Relaxed structures from a DFT study of Fe on Mo's site in MoS2 (P63/mmc)

They can include metastable forms and reference structures, such as a clean host or a free molecule. Learned potentials proposed many of the starting structures, and made any amorphous part.

A periodic cell (FeMo17S36), relaxed in DD-RSH-CAM:
54
Lattice="9.5196 0 0 4.7598 8.2442 0 0 0 12.4361" pbc="T T T"
S 4.755 0.916 1.585
S 3.151 3.633 1.581
S 6.375 3.634 1.583
S 9.517 3.707 1.598
S 4.758 6.342 1.556
S 7.925 6.431 1.567
S 11.113 6.435 1.569
S 1.425 0.953 1.686
S 8.097 0.963 1.687
Mo 3.156 1.815 3.11
Mo 6.349 1.813 3.11
Fe 9.521 2.052 3.109
Mo 4.759 4.533 3.11
Mo 7.96 4.61 3.11
Mo 11.078 4.599 3.11
Mo 6.29 7.234 3.109
Mo 12.737 7.246 3.109
Mo 9.514 7.337 3.109
S 1.426 0.952 4.534
S 8.097 0.962 4.531
S 4.755 0.915 4.634
S 3.151 3.632 4.639
S 6.376 3.634 4.636
S 9.518 3.707 4.621
S 11.114 6.435 4.649
S 4.757 6.342 4.662
S 7.925 6.431 4.652
S 3.172 1.827 7.793
S 6.349 1.827 7.793
S 9.52 1.83 7.796
S 4.761 4.573 7.796
S 7.934 4.577 7.795
S 11.107 4.577 7.794
S 6.346 7.327 7.795
S 9.521 7.327 7.795
S 12.695 7.326 7.795
Mo 1.59 0.917 9.328
Mo 4.765 0.917 9.327
Mo 7.939 0.917 9.328
Mo 3.177 3.663 9.327
Mo 6.353 3.663 9.328
Mo 9.524 3.665 9.327
Mo 4.765 6.412 9.328
Mo 7.938 6.414 9.328
Mo 11.112 6.414 9.327
S 3.173 1.828 10.862
S 6.349 1.827 10.861
S 9.52 1.83 10.859
S 4.76 4.573 10.859
S 7.934 4.577 10.859
S 11.107 4.578 10.86
S 6.346 7.326 10.861
S 9.521 7.327 10.86
S 12.695 7.325 10.861

A periodic cell (FeMo17S36, net moment 2 μB), relaxed in HSE06:
54
Lattice="9.5196 0 0 4.7598 8.2442 0 0 0 12.4361" pbc="T T T"
S 1.62 0.888 1.564
S 4.766 0.913 1.569
S 7.92 0.906 1.567
S 3.159 3.657 1.58
S 6.352 3.662 1.578
S 9.512 3.717 1.563
S 4.761 6.416 1.578
S 7.941 6.42 1.562
S 11.104 6.423 1.567
Mo 3.188 1.804 3.105
Mo 6.33 1.813 3.106
Fe 9.523 1.839 3.105
Mo 4.753 4.575 3.105
Mo 7.936 4.613 3.106
Mo 11.089 4.61 3.106
Mo 6.376 7.314 3.105
Mo 9.522 7.332 3.105
Mo 12.667 7.321 3.104
S 1.618 0.888 4.645
S 4.765 0.912 4.642
S 7.919 0.907 4.644
S 3.159 3.657 4.631
S 6.352 3.662 4.633
S 9.513 3.718 4.648
S 4.761 6.417 4.632
S 7.941 6.42 4.648
S 11.105 6.423 4.643
S 3.174 1.833 7.79
S 6.347 1.832 7.79
S 9.521 1.833 7.79
S 4.76 4.581 7.79
S 7.933 4.581 7.79
S 11.107 4.581 7.789
S 6.346 7.329 7.79
S 9.52 7.329 7.791
S 12.694 7.33 7.789
Mo 1.591 0.92 9.324
Mo 4.764 0.921 9.325
Mo 7.937 0.92 9.324
Mo 3.177 3.668 9.324
Mo 6.35 3.668 9.324
Mo 9.524 3.669 9.324
Mo 4.764 6.416 9.324
Mo 7.936 6.416 9.324
Mo 11.111 6.416 9.323
S 3.174 1.833 10.859
S 6.348 1.833 10.859
S 9.521 1.833 10.858
S 4.76 4.58 10.858
S 7.933 4.58 10.858
S 11.107 4.581 10.858
S 6.347 7.329 10.858
S 9.521 7.328 10.857
S 12.694 7.329 10.858

A periodic cell (FeMo17S36, charge +1, net moment 3 μB), relaxed in DD-RSH-CAM:
54
Lattice="9.5196 0 0 4.7598 8.2442 0 0 0 12.4361" pbc="T T T"
S 1.626 0.869 1.563
S 4.755 0.904 1.565
S 7.921 0.912 1.58
S 3.154 3.65 1.586
S 6.346 3.663 1.58
S 9.51 3.73 1.559
S 4.757 6.41 1.586
S 7.942 6.42 1.563
S 11.104 6.424 1.564
Mo 3.195 1.798 3.113
Mo 6.312 1.814 3.101
Fe 9.533 1.838 3.109
Mo 4.748 4.571 3.11
Mo 7.927 4.619 3.107
Mo 11.089 4.616 3.107
Mo 6.379 7.303 3.111
Mo 9.521 7.329 3.109
Mo 12.661 7.306 3.116
S 7.925 0.905 4.638
S 3.152 3.656 4.634
S 6.345 3.659 4.633
S 4.76 6.411 4.638
S 1.637 0.875 4.662
S 4.767 0.909 4.653
S 9.502 3.725 4.655
S 7.943 6.418 4.656
S 11.093 6.418 4.655
S 3.174 1.836 7.798
S 6.35 1.83 7.796
S 9.519 1.834 7.798
S 4.758 4.581 7.798
S 7.932 4.581 7.799
S 11.108 4.583 7.8
S 6.344 7.327 7.799
S 9.521 7.328 7.8
S 12.692 7.332 7.799
Mo 1.591 0.922 9.327
Mo 4.767 0.922 9.325
Mo 7.939 0.921 9.328
Mo 3.178 3.669 9.328
Mo 6.352 3.668 9.326
Mo 9.525 3.669 9.328
Mo 4.764 6.418 9.329
Mo 7.936 6.416 9.328
Mo 11.114 6.418 9.331
S 3.176 1.832 10.855
S 6.349 1.83 10.857
S 9.52 1.831 10.857
S 4.76 4.578 10.857
S 7.931 4.579 10.856
S 11.11 4.579 10.858
S 6.346 7.327 10.856
S 9.52 7.329 10.855
S 12.693 7.333 10.859

A periodic cell (FeMo17S36, net moment 2 μB), relaxed in DD-RSH-CAM:
54
Lattice="9.5196 0 0 4.7598 8.2442 0 0 0 12.4361" pbc="T T T"
S 1.629 0.88 1.556
S 4.767 0.909 1.561
S 7.924 0.906 1.574
S 3.154 3.654 1.583
S 6.354 3.662 1.583
S 9.511 3.738 1.553
S 4.761 6.41 1.579
S 7.941 6.425 1.556
S 11.101 6.426 1.56
Mo 3.199 1.799 3.104
Mo 6.315 1.81 3.108
Fe 9.526 1.845 3.106
Mo 4.751 4.569 3.105
Mo 7.933 4.629 3.106
Mo 11.091 4.623 3.106
Mo 6.377 7.3 3.105
Mo 9.521 7.333 3.105
Mo 12.664 7.305 3.103
S 7.922 0.908 4.637
S 3.154 3.653 4.628
S 6.354 3.663 4.63
S 4.76 6.41 4.63
S 1.626 0.88 4.652
S 4.764 0.907 4.651
S 9.512 3.74 4.661
S 7.942 6.424 4.655
S 11.104 6.428 4.651
S 3.174 1.832 7.79
S 6.347 1.831 7.79
S 9.521 1.833 7.79
S 4.76 4.58 7.79
S 7.933 4.58 7.79
S 11.107 4.58 7.789
S 6.346 7.329 7.79
S 9.52 7.329 7.791
S 12.694 7.33 7.79
Mo 1.591 0.92 9.324
Mo 4.764 0.921 9.324
Mo 7.939 0.921 9.324
Mo 3.177 3.668 9.324
Mo 6.351 3.667 9.323
Mo 9.524 3.668 9.324
Mo 4.764 6.416 9.324
Mo 7.936 6.416 9.324
Mo 11.111 6.416 9.323
S 3.173 1.832 10.858
S 6.348 1.832 10.858
S 9.521 1.833 10.858
S 4.76 4.58 10.857
S 7.933 4.58 10.857
S 11.107 4.581 10.857
S 6.347 7.329 10.857
S 9.52 7.328 10.856
S 12.693 7.329 10.858

A periodic cell (FeMo17S36, atomic moments summing to 2 μB), relaxed in r2SCAN+rVV10:
54
Lattice="9.5196 0 0 4.7598 8.2442 0 0 0 12.4361" pbc="T T T"
S 4.763 0.909 1.547
S 7.951 6.407 1.545
S 11.099 6.404 1.546
S 1.548 0.948 1.626
S 7.975 0.953 1.624
S 3.184 3.678 1.556
S 6.335 3.682 1.554
S 4.77 6.449 1.565
S 9.514 3.511 1.664
Fe 9.519 1.721 3.114
Mo 3.208 1.854 3.114
Mo 6.309 1.86 3.114
Mo 4.754 4.603 3.114
Mo 7.9 4.584 3.114
Mo 11.133 4.58 3.114
Mo 6.385 7.327 3.114
Mo 9.522 7.316 3.113
Mo 12.666 7.321 3.114
S 1.547 0.948 4.603
S 7.975 0.952 4.604
S 9.514 3.511 4.562
S 4.763 0.907 4.681
S 3.184 3.678 4.672
S 6.335 3.681 4.674
S 4.77 6.448 4.663
S 7.951 6.407 4.681
S 11.099 6.403 4.68
S 3.171 1.831 7.775
S 6.346 1.832 7.775
S 9.518 1.83 7.776
S 4.758 4.581 7.776
S 7.934 4.578 7.774
S 11.104 4.578 7.774
S 6.346 7.328 7.775
S 9.519 7.328 7.776
S 12.691 7.328 7.774
Mo 1.59 0.921 9.329
Mo 4.764 0.921 9.329
Mo 7.936 0.92 9.329
Mo 3.176 3.669 9.329
Mo 6.351 3.669 9.329
Mo 9.523 3.666 9.329
Mo 4.763 6.419 9.329
Mo 7.937 6.416 9.329
Mo 11.11 6.415 9.329
S 3.171 1.831 10.884
S 6.346 1.831 10.884
S 9.518 1.83 10.882
S 4.758 4.58 10.882
S 7.934 4.577 10.885
S 11.103 4.577 10.885
S 6.346 7.328 10.884
S 9.519 7.327 10.883
S 12.691 7.328 10.885
